Relaxed structures: CoFe

In CoFe, every Fe atom was replaced by Ru or Ir. Each began in the structure of CoFe, and the atoms and the lattice relaxed within its symmetry.

CoIr (R-3m), held on the lattice of CoFe, spin-polarized, relaxed in PBEsol (VASP):
{"group": "R-3m", "cell": {"a": 2.479, "c": 12.094}, "sites": [["Co", "3b", 0, 0, 0.5], ["Ir", "3a", 0, 0, 0]]}
